Relaxed structures: Co3Ni

Superlattices of Co3Ni and Co3Pt were built with (001) interfaces. Each has n planes of Ni and then n of Pt, and n was varied. Each stands free: its atoms and lattice relaxed, so the two kinds of layer share one in-plane lattice. The two pure crystals are given unstrained, in the same structure.

Co6NiPt (P4/mmm), 1 + 1 superlattice, spin-polarized, relaxed in PBEsol:
{"group": "P4/mmm", "cell": {"a": 2.542, "c": 13.774}, "sites": [["Co", "2g", 0, 0, 0.2589], ["Co", "2h", 0.5, 0.5, 0.1392], ["Co", "2h", 0.5, 0.5, 0.378], ["Ni", "1b", 0, 0, 0.5], ["Pt", "1a", 0, 0, 0]]}

Co6NiPt (P4/mmm), 1 + 1 superlattice, spin-polarized, relaxed in r2SCAN:
{"group": "P4/mmm", "cell": {"a": 2.578, "c": 13.835}, "sites": [["Co", "2g", 0, 0, 0.2593], ["Co", "2h", 0.5, 0.5, 0.1401], ["Co", "2h", 0.5, 0.5, 0.3786], ["Ni", "1b", 0, 0, 0.5], ["Pt", "1a", 0, 0, 0]]}

Co6NiPt (P4/mmm), 2 + 2 superlattice, spin-polarized, relaxed in PBEsol:
{"group": "P4/mmm", "cell": {"a": 2.541, "c": 27.564}, "sites": [["Co", "1a", 0, 0, 0], ["Co", "1b", 0, 0, 0.5], ["Co", "2g", 0, 0, 0.2589], ["Co", "2h", 0.5, 0.5, 0.0598], ["Co", "2h", 0.5, 0.5, 0.199], ["Co", "2h", 0.5, 0.5, 0.3184], ["Co", "2h", 0.5, 0.5, 0.4403], ["Ni", "2g", 0, 0, 0.3794], ["Pt", "2g", 0, 0, 0.1294]]}

Co6NiPt (P4/mmm), 2 + 2 superlattice, spin-polarized, relaxed in r2SCAN:
{"group": "P4/mmm", "cell": {"a": 2.578, "c": 27.683}, "sites": [["Co", "1a", 0, 0, 0], ["Co", "1b", 0, 0, 0.5], ["Co", "2g", 0, 0, 0.2594], ["Co", "2h", 0.5, 0.5, 0.0597], ["Co", "2h", 0.5, 0.5, 0.1998], ["Co", "2h", 0.5, 0.5, 0.3191], ["Co", "2h", 0.5, 0.5, 0.4403], ["Ni", "2g", 0, 0, 0.3797], ["Pt", "2g", 0, 0, 0.1297]]}

Co3Pt (P4/mmm), spin-polarized, relaxed in r2SCAN:
{"group": "P4/mmm", "cell": {"a": 2.641, "c": 6.966}, "sites": [["Co", "1a", 0, 0, 0], ["Co", "2h", 0.5, 0.5, 0.2287], ["Pt", "1b", 0, 0, 0.5]]}
